Relaxed structures from a DFT study of Se on O's site in SiO2 (P3221)

They can include metastable forms and reference structures, such as a clean host or a free molecule. Learned potentials proposed many of the starting structures, and made any amorphous part.

A periodic cell (O47SeSi24), relaxed in r2SCAN:
72
Lattice="-4.9196 -8.521 0 -9.8392 0 0 0 0 -10.8317" pbc="T T T"
Si -6.079 -2.032 -10.808
O -6.977 -6.367 -10.478
O -11.942 -6.089 -10.293
O -4.611 -1.804 -10.182
O -9.486 -1.644 -10.162
O -9.474 -6.736 -9.674
O -2.103 -2.494 -9.747
O -4.536 -6.8 -9.637
O -7.084 -2.484 -9.627
Si -6.077 -6.735 -9.183
Si -10.963 -6.518 -9.08
Si -3.545 -2.286 -9.07
Si -8.529 -2.187 -8.978
O -6.551 -8.102 -8.46
O -11.468 -7.883 -8.387
O -3.97 -3.699 -8.406
O -9.162 -3.526 -8.351
O -10.98 -5.359 -7.959
O -3.513 -1.207 -7.871
Se -6.658 -5.164 -7.757
O -8.405 -1.093 -7.793
Si -12.424 -8.418 -7.195
Si -10.085 -4.237 -7.235
Si -2.595 -0.051 -7.235
Si -4.91 -4.042 -7.141
O -8.477 -7.427 -6.617
O -13.377 -7.242 -6.633
O -11.038 -3.126 -6.568
O -5.65 -2.728 -6.581
O -9.209 -4.93 -6.064
O -4.06 -4.75 -5.969
O -1.684 -0.615 -6.025
O -6.598 -0.405 -5.95
Si -8.607 -6.301 -5.45
Si -3.641 -6.201 -5.397
Si -1.196 -2.017 -5.395
Si -5.992 -1.769 -5.341
O -9.559 -1.814 -4.783
O -12.052 -6.013 -4.69
O -7.194 -6.015 -4.733
O -4.616 -1.522 -4.549
O -9.601 -6.84 -4.298
O -4.709 -6.756 -4.319
O -7.057 -2.467 -4.343
O -2.196 -2.525 -4.236
Si -8.506 -2.293 -3.657
Si -11.006 -6.539 -3.584
Si -6.152 -6.547 -3.628
Si -3.623 -2.287 -3.532
O -6.666 -7.949 -3.006
O -8.968 -3.699 -3.019
O -4.223 -3.691 -3.01
O -11.516 -7.918 -2.93
O -8.447 -1.194 -2.473
O -6.052 -5.458 -2.438
O -10.872 -5.403 -2.438
O -3.455 -1.329 -2.256
Si -9.901 -4.268 -1.828
Si -5.114 -4.311 -1.807
Si -7.541 -0.045 -1.798
Si -2.615 -0.045 -1.79
O -8.614 -7.488 -1.25
O -13.433 -7.437 -1.181
O -10.763 -3.066 -1.183
O -6.03 -3.168 -1.129
O -8.963 -4.921 -0.68
O -4.144 -4.926 -0.665
O -6.61 -0.656 -0.629
O -1.599 -0.547 -0.634
Si -8.525 -6.358 -0.099
Si -13.433 -6.302 -0.032
Si -10.908 -1.944 -0.026

A periodic cell (O47SeSi24, charge +2), relaxed in r2SCAN:
72
Lattice="-4.9196 -8.521 0 -9.8392 0 0 0 0 -10.8317" pbc="T T T"
Si -3.641 -6.171 -10.822
Si -10.859 -2.128 -10.744
O -7.101 -6.223 -10.529
O -4.505 -1.698 -10.335
O -11.995 -6.01 -10.231
O -9.469 -2.077 -9.899
O -9.519 -6.84 -9.755
O -2.122 -2.663 -9.699
O -6.866 -2.57 -9.731
O -4.657 -6.427 -9.547
Si -6.209 -6.579 -9.281
Si -3.557 -2.228 -9.151
Si -10.947 -6.476 -9.103
Si -8.226 -2.307 -8.947
O -4.198 -3.559 -8.456
O -11.466 -7.756 -8.287
O -6.583 -7.785 -8.317
O -10.749 -5.21 -8.103
O -8.443 -3.836 -8.101
O -3.463 -1.122 -7.984
O -8.142 -1.231 -7.777
Se -6.987 -5.025 -7.611
Si -7.563 -8.505 -7.217
Si -12.378 -8.421 -7.142
Si -9.897 -4.287 -7.146
Si -5.022 -3.849 -7.136
O -10.618 -2.92 -6.782
O -13.538 -7.407 -6.672
O -8.594 -7.454 -6.557
O -5.675 -2.598 -6.446
O -4.4 -4.965 -6.204
O -1.668 -0.565 -6.083
O -9.269 -5.014 -5.882
O -6.566 -0.284 -5.848
Si -3.775 -6.301 -5.496
Si -10.932 -1.946 -5.494
Si -8.725 -6.441 -5.291
Si -5.978 -1.623 -5.173
O -12.149 -5.995 -4.908
O -9.558 -1.677 -4.717
O -7.275 -6.219 -4.644
O -2.214 -2.654 -4.569
O -4.563 -1.422 -4.44
O -4.74 -6.78 -4.319
O -9.776 -6.926 -4.194
O -7.063 -2.323 -4.213
Si -11.237 -6.49 -3.656
Si -6.144 -6.609 -3.554
Si -3.498 -2.347 -3.628
Si -8.549 -2.225 -3.574
O -4.177 -3.748 -3.194
O -9.028 -3.686 -3.084
O -11.865 -7.78 -2.933
O -6.47 -8.012 -2.84
O -11.11 -5.266 -2.614
O -6.053 -5.427 -2.461
O -3.083 -1.555 -2.296
O -8.567 -1.215 -2.309
Si -9.999 -4.308 -1.953
Si -5.063 -4.269 -1.939
Si -12.617 -8.515 -1.715
Si -2.419 -0.223 -1.701
O -5.922 -3.044 -1.32
O -8.524 -7.752 -1.215
O -10.731 -3.126 -1.152
O -13.577 -7.472 -0.938
O -9.111 -5.149 -0.906
O -4.098 -4.842 -0.765
O -6.622 -0.581 -0.646
O -1.466 -0.658 -0.445
Si -8.623 -6.5 -0.224
Si -5.966 -1.959 -0.134

A periodic cell (O47SeSi24, charge -2), relaxed in r2SCAN:
72
Lattice="-4.9196 -8.521 0 -9.8392 0 0 0 0 -10.8317" pbc="T T T"
Si -8.504 -6.151 -10.811
Si -11.165 -2.446 -10.826
Si -6.113 -1.981 -10.773
Si -6.244 -7.506 -10.219
O -7.027 -6.035 -10.207
O -9.757 -1.904 -10.195
O -4.66 -7.065 -9.982
O -12.155 -5.931 -10.045
O -4.686 -1.855 -10.038
O -9.612 -6.332 -9.653
O -7.226 -2.446 -9.708
O -2.271 -2.904 -9.603
Si -11.055 -6.368 -8.962
Si -8.664 -2.207 -9.029
O -6.756 -8.36 -8.881
Si -3.688 -2.514 -8.936
O -11.421 -7.842 -8.388
O -4.309 -3.863 -8.338
O -9.118 -3.546 -8.266
O -8.518 -0.976 -7.978
O -11.032 -5.31 -7.743
O -3.473 -1.456 -7.743
Si -2.558 -0.136 -7.462
Se -6.517 -5.791 -7.354
Si -12.464 -8.404 -7.272
Si -10.005 -4.239 -7.1
Si -5.125 -4.242 -6.973
O -8.496 -7.584 -6.803
O -13.305 -7.166 -6.689
O -5.872 -2.877 -6.513
O -10.879 -3.092 -6.401
O -1.486 -0.53 -6.3
O -9.097 -4.948 -5.992
O -6.73 -0.518 -6.031
O -3.994 -4.666 -5.854
Si -8.414 -6.404 -5.633
Si -3.625 -6.18 -5.409
Si -1.098 -1.817 -5.423
Si -6.07 -1.818 -5.336
O -9.487 -1.524 -4.764
O -9.651 -7.044 -4.725
O -4.657 -1.547 -4.655
O -12.068 -6.064 -4.622
O -4.71 -6.825 -4.406
O -7.328 -6.293 -4.426
O -2.14 -2.164 -4.26
O -7.09 -2.393 -4.209
Si -10.862 -6.723 -3.777
Si -8.551 -2.116 -3.589
Si -6.025 -6.495 -3.527
Si -3.539 -1.817 -3.517
O -11.366 -8.098 -3.074
O -9.213 -3.469 -3.039
O -5.768 -5.084 -2.763
O -3.942 -3.167 -2.696
O -3.4 -0.502 -2.66
O -10.523 -5.679 -2.592
O -6.212 -7.685 -2.477
O -8.435 -1.087 -2.344
Si -9.852 -4.406 -1.906
Si -12.31 -8.484 -1.83
Si -4.971 -4.053 -1.834
Si -7.304 -8.385 -1.421
O -13.081 -7.16 -1.354
O -6.04 -3.059 -1.136
O -10.951 -3.692 -0.99
O -8.609 -7.441 -0.933
O -8.702 -4.819 -0.862
O -2.078 -1.405 -0.907
O -4.186 -4.847 -0.663
O -6.544 -0.556 -0.581
Si -3.63 -6.245 -0.075

A periodic cell (O47SeSi24, charge +1, atomic moments summing to 0.7 μB), relaxed in r2SCAN:
72
Lattice="-4.9196 -8.521 0 -9.8392 0 0 0 0 -10.8317" pbc="T T T"
Si -6.091 -2.058 -10.814
O -7.003 -6.264 -10.437
O -11.94 -6.069 -10.289
O -4.617 -1.818 -10.203
O -9.474 -1.686 -10.161
O -4.533 -6.783 -9.653
O -9.476 -6.721 -9.658
O -2.098 -2.482 -9.749
O -7.062 -2.567 -9.608
Si -6.067 -6.777 -9.242
Si -10.971 -6.511 -9.071
Si -3.545 -2.269 -9.096
Si -8.517 -2.219 -8.978
O -6.534 -8.06 -8.413
O -11.476 -7.884 -8.395
O -3.987 -3.683 -8.411
O -9.106 -3.579 -8.33
O -10.991 -5.359 -7.94
O -3.521 -1.188 -7.897
O -8.387 -1.12 -7.802
Se -6.69 -5.15 -7.744
Si -12.423 -8.43 -7.205
Si -10.086 -4.244 -7.22
Si -2.612 -0.053 -7.22
Si -4.847 -3.978 -7.097
O -8.463 -7.385 -6.641
O -13.397 -7.264 -6.646
O -11.028 -3.111 -6.581
O -5.655 -2.714 -6.565
O -9.2 -4.93 -6.049
O -4.106 -4.805 -5.961
O -1.712 -0.616 -6.013
O -6.595 -0.391 -5.95
Si -8.612 -6.303 -5.43
Si -3.626 -6.251 -5.387
Si -1.195 -2.014 -5.389
Si -5.995 -1.742 -5.314
O -7.139 -6.028 -4.814
O -9.558 -1.802 -4.789
O -12.029 -6.042 -4.71
O -4.602 -1.509 -4.553
O -9.572 -6.842 -4.262
O -4.686 -6.792 -4.302
O -7.056 -2.457 -4.332
O -2.194 -2.537 -4.236
Si -8.514 -2.29 -3.656
Si -11.002 -6.554 -3.572
Si -6.14 -6.559 -3.644
Si -3.616 -2.279 -3.525
O -6.689 -7.945 -3.026
O -8.984 -3.704 -3.037
O -4.233 -3.681 -3.023
O -11.508 -7.935 -2.918
O -6.059 -5.461 -2.462
O -8.461 -1.198 -2.467
O -10.891 -5.407 -2.438
O -3.449 -1.324 -2.245
Si -9.924 -4.259 -1.844
Si -5.124 -4.311 -1.828
Si -7.548 -0.057 -1.791
Si -2.605 -0.04 -1.786
O -8.583 -7.473 -1.225
O -13.431 -7.436 -1.182
O -10.786 -3.049 -1.21
O -6.051 -3.182 -1.143
O -8.995 -4.898 -0.678
O -4.153 -4.92 -0.68
O -6.648 -0.679 -0.601
O -1.579 -0.525 -0.624
Si -13.417 -6.286 -0.055
Si -8.556 -6.328 -0.095
Si -10.901 -1.944 -0.039

A periodic cell (O47SeSi24, charge -2), relaxed in r2SCAN:
72
Lattice="-4.9196 -8.521 0 -9.8392 0 0 0 0 -10.8317" pbc="T T T"
Si -13.48 -6.343 -10.809
Si -6.129 -2.021 -10.811
O -11.972 -6.211 -10.229
O -4.621 -1.891 -10.246
O -9.478 -1.673 -10.108
O -9.301 -6.648 -9.796
O -2.102 -2.509 -9.769
O -4.666 -6.914 -9.688
O -7.064 -2.41 -9.545
Si -6.286 -6.883 -9.352
Si -10.763 -6.508 -9.183
Si -3.562 -2.328 -9.118
Si -8.5 -2.093 -8.899
O -11.183 -7.878 -8.392
O -3.948 -3.719 -8.391
O -6.424 -8.157 -8.258
O -10.85 -5.31 -8.074
O -9.138 -3.335 -8.117
O -3.555 -1.204 -7.969
Se -6.681 -5.177 -7.859
O -8.321 -0.909 -7.819
Si -12.22 -8.323 -7.246
Si -10.077 -4.237 -7.176
Si -4.949 -4.075 -7.165
Si -2.635 -0.116 -7.225
O -8.572 -7.499 -6.664
O -13.077 -7.067 -6.723
O -5.609 -2.721 -6.574
O -11.133 -3.27 -6.43
O -9.213 -4.983 -6.031
O -4.105 -4.752 -5.954
O -6.506 -0.384 -5.957
O -1.92 -0.782 -5.932
Si -8.618 -6.386 -5.488
Si -13.392 -6.169 -5.424
Si -1.395 -2.149 -5.261
Si -6.03 -1.797 -5.333
O -7.15 -6.232 -4.877
O -12.043 -5.92 -4.58
O -9.775 -1.879 -4.628
O -4.642 -6.939 -4.516
O -7.247 -2.473 -4.52
O -4.773 -1.608 -4.371
O -9.603 -6.871 -4.299
O -2.399 -2.669 -4.123
Si -6.059 -6.665 -3.771
Si -8.581 -2.321 -3.637
Si -10.973 -6.527 -3.528
Si -3.784 -2.361 -3.312
O -6.502 -8.07 -3.09
O -8.916 -3.742 -2.966
O -11.524 -7.914 -2.924
O -5.961 -5.464 -2.755
O -4.369 -3.67 -2.674
O -8.415 -1.204 -2.48
O -10.755 -5.461 -2.344
O -3.47 -1.203 -2.222
Si -7.549 -0.032 -1.783
Si -2.488 0 -1.817
Si -9.798 -4.312 -1.72
Si -5.429 -4.512 -1.519
O -8.232 -7.273 -1.263
O -13.461 -7.441 -1.191
O -10.719 -3.088 -1.176
O -6.205 -3.077 -1.166
O -1.493 -0.574 -0.664
O -4.09 -4.937 -0.607
O -6.631 -0.603 -0.583
O -8.889 -4.834 -0.535
O -6.463 -5.432 -0.405
Si -7.958 -6.174 -0.031
Si -10.873 -1.974 -0.023

A periodic cell (O47SeSi24, charge -2), relaxed in r2SCAN:
72
Lattice="-4.9196 -8.521 0 -9.8392 0 0 0 0 -10.8317" pbc="T T T"
Si -6.042 -2.102 -10.802
Si -11.011 -2.087 -10.722
Si -3.541 -5.909 -10.628
O -6.901 -6.315 -10.478
O -11.734 -6.021 -10.36
O -4.582 -2.095 -10.154
O -9.544 -1.753 -10.127
O -4.509 -6.893 -9.65
O -9.361 -6.72 -9.615
O -2.078 -2.689 -9.569
O -7.105 -2.496 -9.641
O -3.755 -4.567 -9.533
Si -6.026 -6.788 -9.172
Si -10.879 -6.47 -9.095
Si -3.66 -2.943 -9.027
Si -8.525 -2.191 -8.964
O -6.631 -8.173 -8.565
O -11.456 -7.822 -8.417
O -9.051 -3.526 -8.234
O -10.905 -5.348 -7.927
O -3.482 -1.502 -7.91
O -8.419 -1.023 -7.846
Se -6.522 -5.304 -7.633
Si -2.654 -0.26 -7.378
Si -12.441 -8.344 -7.251
Si -9.979 -4.283 -7.165
Si -4.853 -3.846 -7.216
O -8.535 -7.616 -6.72
O -13.382 -7.171 -6.667
O -10.876 -3.195 -6.404
O -5.886 -2.83 -6.41
O -1.658 -0.665 -6.132
O -9.131 -5.077 -6.049
O -3.974 -4.633 -6.034
O -6.643 -0.351 -5.998
Si -8.642 -6.528 -5.527
Si -3.65 -6.098 -5.452
Si -1.168 -1.982 -5.359
Si -6.058 -1.69 -5.321
O -7.259 -6.339 -4.749
O -12.074 -5.99 -4.686
O -4.608 -1.391 -4.677
O -9.601 -1.659 -4.632
O -9.696 -7.004 -4.4
O -4.714 -6.673 -4.364
O -2.232 -2.459 -4.241
O -7.077 -2.203 -4.174
Si -11.021 -6.557 -3.607
Si -6.149 -6.603 -3.634
Si -3.689 -2.185 -3.616
Si -8.53 -2.086 -3.489
O -4.41 -3.549 -3.179
O -6.507 -7.983 -2.853
O -8.941 -3.527 -2.895
O -11.544 -7.861 -2.843
O -10.733 -5.372 -2.551
O -6.186 -5.377 -2.589
O -3.517 -1.242 -2.331
O -8.509 -1.014 -2.293
Si -5.18 -4.281 -1.945
Si -9.88 -4.246 -1.793
Si -2.591 -0.075 -1.729
Si -12.445 -8.421 -1.601
O -8.549 -7.461 -1.226
O -6.108 -3.211 -1.161
O -4.066 -4.962 -1.058
O -10.849 -3.156 -1.114
O -13.289 -7.284 -0.927
O -8.936 -4.917 -0.661
O -6.491 -0.677 -0.6
O -1.733 -0.709 -0.531
Si -8.45 -6.336 -0.065

A periodic cell (O107SeSi54), relaxed in r2SCAN:
162
Lattice="7.3794 -4.2605 -10.8317 0 8.521 -10.8317 7.3794 4.2605 10.8317" pbc="T T T"
O 8.718 5.488 -17.469
O 5.674 3.651 -16.865
Si 6.205 2.268 -16.232
O 7.662 2.5 -15.584
O 7.63 6.055 -15.139
Si 11.151 6.186 -14.476
Si 6.186 6.264 -14.451
Si 8.655 1.986 -14.418
O 10.61 4.8 -13.861
O 8.124 0.607 -13.77
O 5.701 4.869 -13.802
O 11.218 7.274 -13.29
O 6.283 7.374 -13.28
O 8.727 3.096 -13.243
Si 9.683 4.253 -12.655
Si 7.187 -0.015 -12.604
Si 4.769 4.254 -12.632
O 3.825 5.393 -11.991
O 8.767 5.425 -12.033
O 6.259 1.123 -11.942
O 5.719 3.648 -11.473
O 10.647 3.678 -11.494
O 3.258 7.907 -11.504
O 8.163 7.923 -11.502
O 13.028 7.909 -11.486
O 8.123 -0.653 -11.448
Si 8.689 6.539 -10.863
Si 6.208 2.267 -10.8
Si 3.762 6.528 -10.841
Si 13.579 6.539 -10.836
O 7.681 2.474 -10.174
O 5.224 6.761 -10.206
O 10.144 6.776 -10.208
O 10.192 1.819 -9.69
O 7.687 6.028 -9.7
O 12.596 6.03 -9.661
O 2.75 6.059 -9.671
O 7.755 -2.596 -9.649
O 5.184 1.833 -9.63
Si 6.218 -2.501 -9.182
Si 8.739 2.029 -9.04
Si 3.739 2.085 -8.963
Si 1.29 6.295 -9.029
Si 6.235 6.277 -9.043
Si 11.129 6.254 -9.037
O 13.083 8.92 -8.468
O 8.336 0.619 -8.367
O 5.707 4.91 -8.368
O 10.614 4.858 -8.424
O 8.202 9.146 -8.419
O 3.255 9.158 -8.379
O 8.755 3.146 -7.874
O 1.352 7.425 -7.873
O 6.31 7.409 -7.894
Se 5.637 -0.897 -7.777
O 3.865 3.157 -7.761
O 11.154 7.324 -7.825
Si 7.25 8.551 -7.256
Si 9.684 4.291 -7.233
Si 4.764 4.359 -7.176
Si 12.123 8.468 -7.232
Si 2.279 8.576 -7.229
Si 7.392 0.218 -7.126
O 11.184 1.17 -6.574
O 8.751 5.445 -6.604
O 13.649 5.429 -6.582
O 3.793 5.52 -6.619
O 11.202 9.644 -6.619
O 6.311 9.708 -6.641
O 6.648 1.512 -6.527
O 10.613 3.685 -6.059
O 8.169 7.942 -6.073
O 8.268 -0.507 -5.987
O 0.745 3.662 -6.038
O 3.166 7.977 -6.013
O 5.681 3.855 -5.941
Si 3.711 -2.026 -5.441
Si 8.681 -1.962 -5.425
Si 1.25 2.273 -5.391
Si 11.114 2.296 -5.414
Si 3.713 6.586 -5.404
Si 8.678 6.555 -5.428
Si 6.288 2.501 -5.313
O 10.145 -1.804 -4.782
O 2.726 2.499 -4.784
O 12.574 2.519 -4.769
O 5.176 6.811 -4.763
O 10.129 6.767 -4.759
O 5.128 -1.753 -4.725
O 7.654 2.803 -4.521
O 5.213 1.809 -4.319
O 10.089 1.82 -4.26
O 7.652 6.067 -4.28
O 5.225 10.228 -4.3
O 10.094 10.197 -4.296
O 2.731 6.023 -4.247
O 12.589 6.014 -4.239
Si 3.761 2.014 -3.642
Si 13.555 2.007 -3.592
Si 6.197 6.284 -3.626
Si 11.13 6.255 -3.6
Si 8.661 10.501 -3.633
Si 8.685 2.077 -3.512
O 3.268 0.619 -3
O 13.01 0.619 -2.979
O 8.111 0.658 -3.002
O 5.699 4.884 -2.997
O 10.613 4.864 -2.97
O 8.117 9.134 -2.977
O 3.832 3.127 -2.469
O 8.775 11.628 -2.479
O 13.615 3.12 -2.424
O 6.264 7.37 -2.43
O 11.208 7.362 -2.425
O 8.839 3.07 -2.252
Si 2.328 -0.004 -1.842
Si 7.208 0.013 -1.825
Si 12.077 -0.041 -1.835
Si 4.768 4.271 -1.826
Si 7.197 8.523 -1.8
Si 9.777 4.267 -1.724
O 11.026 1.052 -1.263
O 1.389 1.139 -1.197
O 6.262 1.147 -1.176
O 3.846 5.43 -1.189
O 6.268 9.677 -1.165
O 8.863 5.421 -1.074
O 5.7 3.654 -0.657
O 10.784 3.645 -0.62
O 8.137 7.915 -0.636
Si 11.152 2.164 -0.091
Si 1.326 2.233 -0.01
Si 6.229 2.271 -0.016
Si 3.807 6.558 -0.032
Si 8.707 6.572 0.047
O 12.7 2.114 0.352
O 2.788 2.495 0.612
O 7.708 2.487 0.587
O 5.27 6.784 0.603
O 7.663 11.043 0.631
O 10.134 6.908 0.716
O 5.247 1.786 1.174
O 10.188 1.795 1.155
O 7.702 6.036 1.195
Si 3.778 2.016 1.8
Si 8.706 2.012 1.765
Si 6.231 6.284 1.805
O 5.682 4.913 2.449
O 10.505 4.992 2.49
O 8.159 9.175 2.464
O 8.711 3.143 2.917
O 3.819 3.146 2.953
O 6.279 7.411 2.96
Si 4.744 4.291 3.61
Si 9.596 4.287 3.625
Si 7.212 8.549 3.615
O 8.639 5.399 4.29
O 10.491 3.616 4.796
O 5.669 3.661 4.778
Si 6.216 2.271 5.385
O 7.663 2.515 6.046
O 7.649 6.045 6.627

A periodic cell (O107SeSi54, charge -2), relaxed in r2SCAN:
162
Lattice="7.3794 -4.2605 -10.8317 0 8.521 -10.8317 7.3794 4.2605 10.8317" pbc="T T T"
O 8.788 5.54 -17.485
O 5.652 3.623 -16.779
Si 6.197 2.236 -16.161
O 7.629 2.448 -15.481
O 7.618 6.046 -15.185
Si 6.189 6.265 -14.474
Si 11.149 6.29 -14.445
Si 8.555 1.864 -14.258
O 5.703 4.883 -13.804
O 10.62 4.903 -13.819
O 7.991 0.585 -13.547
O 6.32 7.372 -13.305
O 11.263 7.402 -13.276
O 8.747 3.122 -13.229
Si 9.699 4.265 -12.653
Si 4.785 4.292 -12.611
Si 6.836 -0.2 -12.359
O 6.188 1.286 -11.997
O 3.829 5.449 -12.004
O 8.788 5.423 -11.993
O 8.181 -0.654 -11.463
O 10.7 3.678 -11.524
O 3.258 7.94 -11.466
O 8.167 7.914 -11.493
O 13.144 7.924 -11.518
O 5.73 3.771 -11.413
O 5.781 -1.09 -11.284
Si 8.596 -2.065 -10.844
Si 6.224 2.343 -10.814
Si 8.704 6.544 -10.838
Si 3.775 6.555 -10.826
O 7.712 2.521 -10.203
O 5.24 6.787 -10.192
O 10.153 6.796 -10.179
O 7.565 -2.697 -9.768
O 10.208 1.852 -9.687
O 7.696 6.028 -9.681
O 12.612 6.068 -9.674
O 5.248 1.953 -9.582
O 2.782 6.063 -9.646
Si 5.967 -2.609 -9.376
Si 8.738 2.047 -9.059
Si 3.782 2.137 -8.966
Si 1.317 6.301 -9.01
Si 6.255 6.331 -9.02
Si 11.153 6.269 -9.023
O 8.331 0.646 -8.383
O 10.64 4.853 -8.445
O 13.153 8.849 -8.382
O 8.361 9.194 -8.431
O 5.708 5.011 -8.277
O 3.371 9.081 -8.276
O 8.754 3.177 -7.896
O 1.372 7.441 -7.869
O 6.393 7.512 -7.933
Se 5.637 -0.951 -7.825
O 3.847 3.234 -7.775
O 11.173 7.287 -7.772
Si 7.365 8.631 -7.294
Si 7.35 0.205 -7.175
Si 9.709 4.293 -7.249
Si 12.157 8.441 -7.191
Si 2.299 8.563 -7.174
Si 4.75 4.397 -7.128
O 11.065 1.11 -6.664
O 8.808 5.459 -6.592
O 11.211 9.614 -6.602
O 6.412 9.767 -6.648
O 6.659 1.529 -6.545
O 13.667 5.432 -6.55
O 3.759 5.518 -6.532
O 10.64 3.652 -6.099
O 8.24 7.978 -6.099
O 8.243 -0.48 -6.007
O 0.781 3.661 -6.04
O 5.67 3.846 -5.913
O 3.057 7.932 -5.892
Si 3.709 -2.027 -5.465
Si 11.102 2.229 -5.492
Si 8.68 -1.92 -5.439
Si 1.31 2.264 -5.431
Si 8.685 6.582 -5.43
Si 6.305 2.487 -5.313
Si 3.603 6.538 -5.282
O 12.617 2.316 -4.986
O 2.778 2.486 -4.797
O 5.106 -1.739 -4.713
O 10.114 -1.714 -4.736
O 10.086 6.774 -4.669
O 5.064 6.813 -4.649
O 7.661 2.796 -4.501
O 7.579 6.101 -4.359
O 5.243 1.774 -4.315
O 10.107 1.818 -4.289
O 10.075 10.197 -4.328
O 5.193 10.278 -4.33
O 2.641 5.913 -4.15
O 12.531 5.963 -4.23
Si 13.6 1.975 -3.741
Si 3.79 1.992 -3.638
Si 6.171 6.281 -3.608
Si 8.662 10.51 -3.633
Si 8.723 2.085 -3.503
Si 11.118 6.248 -3.535
O 13.144 0.579 -3.054
O 3.286 0.601 -2.995
O 8.156 0.656 -2.995
O 5.737 4.864 -2.971
O 8.101 9.134 -3.001
O 10.593 4.874 -2.896
O 13.57 3.242 -2.81
O 3.88 3.098 -2.462
O 6.29 7.352 -2.401
O 11.235 7.383 -2.384
O 8.819 11.59 -2.447
O 8.893 3.05 -2.234
Si 2.331 0.003 -1.831
Si 7.238 0.009 -1.833
Si 12.205 0.065 -1.841
Si 4.801 4.245 -1.806
Si 7.217 8.521 -1.796
Si 9.803 4.241 -1.624
O 1.364 1.129 -1.238
O 6.269 1.128 -1.195
O 11.362 1.273 -1.231
O 3.893 5.408 -1.161
O 6.287 9.667 -1.154
O 8.818 5.414 -1.072
O 5.742 3.631 -0.645
O 8.177 7.925 -0.644
O 10.749 3.74 -0.461
Si 6.27 2.238 -0.014
Si 11.701 2.398 -0.018
Si 3.828 6.562 -0.034
Si 8.727 6.569 0.044
Si 6.241 10.81 -0.009
O 7.756 2.418 0.557
O 5.291 6.806 0.603
O 7.708 11.014 0.629
O 2.684 2.328 0.683
O 10.159 6.911 0.701
O 5.238 1.751 1.136
O 10.371 1.887 1.101
O 7.719 6.078 1.213
Si 8.896 2.04 1.667
Si 3.773 1.933 1.796
Si 6.242 6.309 1.811
O 5.676 4.94 2.441
O 10.596 5.037 2.492
O 8.18 9.186 2.483
O 8.761 3.198 2.813
O 3.839 3.109 2.903
O 6.289 7.44 2.961
Si 4.715 4.281 3.563
Si 9.649 4.3 3.563
Si 7.231 8.561 3.638
O 8.707 5.438 4.207
O 5.644 3.685 4.748
O 10.473 3.606 4.775
Si 6.219 2.318 5.382
O 7.641 2.577 6.093
O 7.71 5.954 6.533
